Crystal record: Na2Li3F5 (I4/mmm)

The starting structure is that of LiF (Fm-3m), with 2/5 of the Li replaced by Na in one ordered arrangement.

PBEsol: plane-wave DFT (Quantum ESPRESSO), gave the structure
HSE06: hybrid DFT (VASP), at the PBEsol geometry
PET-MAD-S 1.6: machine-learned potential, relaxed for itself
r2SCAN: meta-GGA DFT (VASP), at the PBEsol geometry

Computing times, on virtual CPUs of a shared server
Method | k-points | One run
PBEsol (Quantum ESPRESSO) | 8×8×8 | 3.5 min on 1 CPU
r2SCAN (VASP) | 8×8×8 | not given
HSE06 (VASP) | 4×4×4 | not given
PET-MAD-S 1.6 | n/a | under 1 s on 1 CPU
One run is the wall time to compute the 10-atom cell from scratch, at fixed geometry with those k-points, plus any analysis of its bands, orbitals and charges, which differs between methods.

A machine-learned potential finds that this structure, once disturbed, distorts and gains at least 19 meV per atom.

The crystal is tetragonal (I4/mmm). Its primitive cell in extended XYZ format, in Å:
10
Lattice="0 -3.1045 0 -3.1045 0 0 1.5522 -1.5522 -10.511" pbc="T T T"
Li 0 -3.104 -1.904
Li -1.552 -1.552 0
Li -1.552 -1.552 -8.607
F 0 0 0
F 0 -3.104 -8.628
F -1.552 -1.552 -6.488
F 0 -3.104 -4.023
F -1.552 -1.552 -1.883
Na 0 -3.104 -6.416
Na -1.552 -1.552 -4.095

Na has 6 F at 2.20 to 2.39 Å; Li has 6 F at 1.88 to 2.20 Å.

Property | Method and value
Band gap (eV) | PBEsol gives 6.88, HSE06 gives 9.22, r2SCAN gives 7.91
Formation energy (eV/atom) | PBEsol gives −2.806, PET-MAD-S 1.6 gives −3.051
Volume per atom (Å³) | PBEsol gives 10.13, PET-MAD-S 1.6 gives 9.95
Bulk modulus (GPa) | PET-MAD-S 1.6 gives 61
Harmonic-mean electron mass (m_e) | PBEsol gives 0.783, r2SCAN gives 0.800
Mean electronic permittivity | PBEsol gives 1.98

In PBEsol the gap is direct; the valence edge is mainly F p; the conduction edge is mainly Na s and F s.

At 0 K, PBEsol finds it unstable, with imaginary vibration at the zone centre (down to 107i cm⁻¹).